Relaxed structures: YTaO4

In YTaO4, every Y atom was replaced by Sc or In. Each began in the structure of YTaO4, and the atoms and the lattice relaxed within its symmetry.

ScTaO4 (P2/c), relaxed in LDA (Quantum ESPRESSO):
{"group": "P2/c", "cell": {"a": 4.763, "b": 5.614, "c": 5.055, "beta": 91.36}, "sites": [["O", "4g", 0.2344, 0.1127, 0.5926], ["O", "4g", 0.2811, 0.3944, 0.0657], ["Sc", "2e", 0, 0.1769, 0.25], ["Ta", "2f", 0.5, 0.3217, 0.75]]}

InTaO4 (P2/c), relaxed in PBEsol (VASP):
{"group": "P2/c", "cell": {"a": 4.84, "b": 5.809, "c": 5.169, "beta": 91.26}, "sites": [["In", "2e", 0, 0.1763, 0.25], ["O", "4g", 0.2402, 0.1202, 0.5995], ["O", "4g", 0.2857, 0.3975, 0.0643], ["Ta", "2f", 0.5, 0.3283, 0.75]]}

InTaO4 (P2/c), relaxed in LDA (Quantum ESPRESSO):
{"group": "P2/c", "cell": {"a": 4.791, "b": 5.742, "c": 5.118, "beta": 91.15}, "sites": [["In", "2e", 0, 0.1764, 0.25], ["O", "4g", 0.2394, 0.1184, 0.5979], ["O", "4g", 0.2841, 0.3979, 0.065], ["Ta", "2f", 0.5, 0.3274, 0.75]]}

InTaO4 (P2/c), held on the lattice of YTaO4, relaxed in PBEsol (VASP):
{"group": "P2/c", "cell": {"a": 5.105, "b": 5.422, "c": 5.287, "beta": 96.73}, "sites": [["In", "2e", 0, 0.1895, 0.25], ["O", "4g", 0.235, 0.1121, 0.5984], ["O", "4g", 0.2923, 0.3914, 0.047], ["Ta", "2f", 0.5, 0.3285, 0.75]]}

InTaO4 (P2/c), held on the lattice of YTaO4, relaxed in LDA (Quantum ESPRESSO):
{"group": "P2/c", "cell": {"a": 5.068, "b": 5.349, "c": 5.243, "beta": 96.7}, "sites": [["In", "2e", 0, 0.1902, 0.25], ["O", "4g", 0.2337, 0.1105, 0.597], ["O", "4g", 0.2914, 0.391, 0.0472], ["Ta", "2f", 0.5, 0.3273, 0.75]]}
